Relaxed structures: GaAlP2

In GaAlP2, every Al atom was replaced by B or In. Each began in the structure of GaAlP2, and the atoms and the lattice relaxed within its symmetry.

GaInP2 (P3m1), relaxed in PBEsol+D3 (SIESTA):
{"group": "P3m1", "cell": {"a": 3.988, "c": 6.612}, "sites": [["Ga", "1c", "2/3", "1/3", 0.5002], ["In", "1b", "1/3", "2/3", 0.0035], ["P", "1b", "1/3", "2/3", 0.3882], ["P", "1c", "2/3", "1/3", 0.8581]]}
